Relaxed structures: BiSbSeTe2

The amount of P in BiSbSeTe2 was varied, by putting it in place of one Te atom (next to 2 Bi and 1 Sb) in cells of 20 and 10 atoms. In each cell the atoms and the lattice relaxed.

BiSbSeTe2 (Pm), relaxed in LDA (CP2K):
{"group": "Pm", "cell": {"a": 7.32, "b": 4.238, "c": 10.093, "beta": 103.21}, "sites": [["Bi", "1a", 0.3849, 0, 0.1949], ["Bi", "1b", 0.1045, 0.5, 0.813], ["Sb", "1a", 0.5945, 0, 0.794], ["Sb", "1b", 0.9056, 0.5, 0.1889], ["Se", "1a", 0.2289, 0, 0.6561], ["Se", "1a", 0.9976, 0, 0.9948], ["Te", "1a", 0.7945, 0, 0.3599], ["Te", "1b", 0.2765, 0.5, 0.3788], ["Te", "1b", 0.5066, 0.5, 0.9982], ["Te", "1b", 0.7065, 0.5, 0.6214]]}

P substituting for Te (next to 2 Bi and 1 Sb) in BiSbSeTe2 (Pm), 12.5% P, relaxed in PBE+D3(BJ) (VASP):
20
Lattice="-7.258 -4.1807 0.0378 7.258 -4.1806 -0.0344 -2.4632 4.1768 9.8085" pbc="T T T"
Se 0.02 -4.169 0.071
Te -3.652 -2.091 0.074
Se 0.02 -0.012 0.069
Bi -1.237 -6.271 1.81
Sb -4.799 -4.202 2.033
Sb 2.459 -4.16 1.997
Bi -1.171 -2.09 2.004
Se -2.476 -4.207 3.495
Se -2.476 0.027 3.494
Te -6.033 -2.09 3.787
Te 1.352 -2.09 3.846
Te -3.555 -2.095 6.017
Te -0.154 -4.156 6.17
P 3.64 -2.095 6.241
Te -0.154 -0.034 6.169
Bi 2.521 -0.098 7.741
Bi -4.737 0.091 7.777
Sb -1.472 2.087 7.758
Sb -1.32 -2.093 7.968
Te 1.053 2.086 9.79

P substituting for Te (next to 2 Bi and 1 Sb) in BiSbSeTe2 (Pm), 12.5% P, relaxed in LDA (CP2K):
20
Lattice="-7.2408 -4.1759 0.0438 7.2407 -4.1756 -0.0421 -2.4669 4.1737 9.7285" pbc="T T T"
Te 3.519 -2.088 -0.016
Se 0.016 -4.174 0.073
Te -3.639 -2.088 0.073
Se 0.016 -0.002 0.071
Bi -1.236 -6.263 1.799
Sb -4.783 -4.195 2.007
Sb 2.457 -4.157 1.964
Bi -1.173 -2.087 1.989
Se -2.462 -4.193 3.465
Se -2.463 0.018 3.465
Te -6.013 -2.088 3.751
Te 1.348 -2.088 3.797
Te -3.561 -2.09 5.975
Te -0.167 -4.149 6.122
Te -0.167 -0.031 6.122
P 3.616 -2.09 6.184
Bi 2.502 -0.096 7.67
Bi -4.738 0.092 7.713
Sb -1.479 2.086 7.704
Sb -1.33 -2.089 7.917

P substituting for Te (next to 2 Bi and 1 Sb) in BiSbSeTe2 (Pm), 25% P, relaxed in PBE+D3(BJ) (VASP):
10
Lattice="0 -4.1497 0 -7.2491 0 0.1397 2.5937 0 -9.5963" pbc="T T T"
Se -4.657 0 -9.359
Bi 1.368 -2.075 -7.64
Sb -2.213 0 -7.578
Se 0.076 0 -6.064
Te -3.305 -2.075 -5.684
P -1.119 -2.075 -3.53
Te -4.939 0 -3.509
Bi -2.19 0 -2.069
Sb -6.227 -2.075 -1.852
Te -3.696 -2.075 0.072

P substituting for Te (next to 2 Bi and 1 Sb) in BiSbSeTe2 (Pm), 25% P, relaxed in LDA (CP2K):
10
Lattice="0 -4.1511 0 -7.289 0 0.1568 2.6342 0 -9.4087" pbc="T T T"
Se -4.672 0 -9.141
Bi 1.384 -2.076 -7.482
Sb -2.194 0 -7.421
Se 0.092 0 -5.917
Te -3.31 -2.076 -5.555
P -1.116 -2.076 -3.485
Te -4.958 0 -3.43
Bi -2.18 0 -2.024
Sb -6.255 -2.076 -1.8
Te -3.712 -2.076 0.074
